Rb2ReI6 (Fm-3m)

The starting structure is a calculated one from the Alexandria database (agm002379568).

Method
Structure relaxed by HSE06 in our DFT code. Also run on that structure: r2SCAN+SOC (VASP). Relaxed separately: r2SCAN (our DFT code).

Computing times, on virtual CPUs of a shared AMD EPYC server
Method | k-points | One run
HSE06 (our DFT code) | 4×4×4 | 54 s on 8 CPUs
HSE06 (VASP) | 2×2×2 | not given
r2SCAN (our DFT code) | 4×4×4 | 85 s on 1 CPU
r2SCAN+SOC (VASP) | 4×4×4 | not given
r2SCAN (our DFT code, second run) | 4×4×4 | 41 s on 1 CPU
TASK (VASP) | 4×4×4 | not given
HSE12 (our DFT code) | 2×2×2 | 49 s on 2 CPUs
One run is the wall time to compute the 9-atom cell from scratch, at fixed geometry with those k-points, plus any analysis of its bands, orbitals and charges, which differs between methods. Semilocal runs correct the energies, forces and stresses of HSE06 (VASP) and HSE12 (our DFT code) for a coarse k-mesh, and a single run's time leaves them out.

The formation energy's elemental references include the I2 molecule. Bulk Rb2ReI6 was computed with parallel spins. At its relaxed geometry under PBEsol, the lower of two antiparallel starts ends about 40 meV per magnetic atom lower, so the moment, gap and stability given are not the ground state's.

Structure
{"space_group": "Fm-3m (No. 225)", "abc_angstrom": [11.575, 11.575, 11.575], "angles": [90, 90, 90], "sites": [["Rb", "8c", 0.25, 0.25, 0.25], ["I", "24e", 0, 0, 0.2358], ["Re", "4a", 0, 0, 0]]}

Re has 6 I at 2.73 Å.

Stability
At 0 K, PBEsol in our DFT code finds a vibration that is very soft or unstable.

Properties
Property | HSE06 | r2SCAN | r2SCAN+SOC
Band gap (eV) | 2.05 | 1.36 | 1.07
Formation energy (eV/atom) | −0.910 | −1.005 | n/a
Spin moment per atom (μB) | 0.33 | 0.33 | 0.33
Volume per atom (Å³) | 43.08 | 41.98 | n/a
Harmonic-mean electron mass (m_e) | n/a | n/a | 1.367

In HSE06 the valence edge is mainly I p; the conduction edge is mainly Re d. PBEsol in our DFT code disagrees on the harmonic-mean electron mass, giving 0.712 m_e. LDA in the program Quantum ESPRESSO disagrees on the harmonic-mean electron mass, giving 0.849 m_e.